Ba2Ag4CuGe3 (P-4m2)

Ba2Ag4CuGe3 was modelled from Ba2Au4CuGe3 (P-4m2) by replacing Au by Ag.

VASP relaxed the cell in r2SCAN, with PBE PAW potentials (Cu, Ge_d, Ag, Ba_sv_GW), a 520 eV cutoff, Gaussian smearing of 0.1 eV. A copy was also relaxed with PBEsol (VASP) and the machine-learned potential PET-MAD-S 1.6.

Computing times, on virtual CPUs of a shared Intel Xeon server
Method | k-points | One run
r2SCAN (VASP) | 7×7×3 | not given
r2SCAN (GPAW) | 7×7×3 | 7.7 min on 8 CPUs
PBEsol (VASP) | 7×7×3 | not given
v2-sregTM (VASP) | 7×7×3 | not given
PET-MAD-S 1.6 | n/a | under 1 s on 1 CPU
One run is the wall time to compute the 10-atom cell from scratch, at fixed geometry with those k-points, plus any analysis of its bands, orbitals and charges, which differs between methods.

The density of states is a broadened average over interpolated bands, and can be 20% or more from the value at the Fermi level itself.

The crystal is tetragonal (P-4m2). Its primitive cell in extended XYZ format, in Å:
10
Lattice="4.623 0 0 0 4.623 0 0 0 10.6125" pbc="T T T"
Cu 0 0 0
Ge 2.312 2.312 0
Ge 0 2.312 6.684
Ge 2.312 0 3.929
Ba 0 2.312 2.611
Ba 2.312 0 8.002
Ag 2.312 2.312 5.306
Ag 0 0 5.306
Ag 0 2.312 9.366
Ag 2.312 0 1.247

Property | Method and value
Formation energy (eV/atom) | r2SCAN gives −0.244, PBEsol gives −0.259, PET-MAD-S 1.6 gives −0.249
Volume per atom (Å³) | r2SCAN gives 22.68, PBEsol gives 21.84, PET-MAD-S 1.6 gives 22.70
Bulk modulus (GPa) | PET-MAD-S 1.6 gives 62
Density of states at E_F (states/eV per atom) | r2SCAN gives 0.40, PBEsol gives 0.43

It has no band gap in r2SCAN.

At 0 K, PET-MAD-S 1.6 finds no imaginary vibration in a supercell of 40 atoms.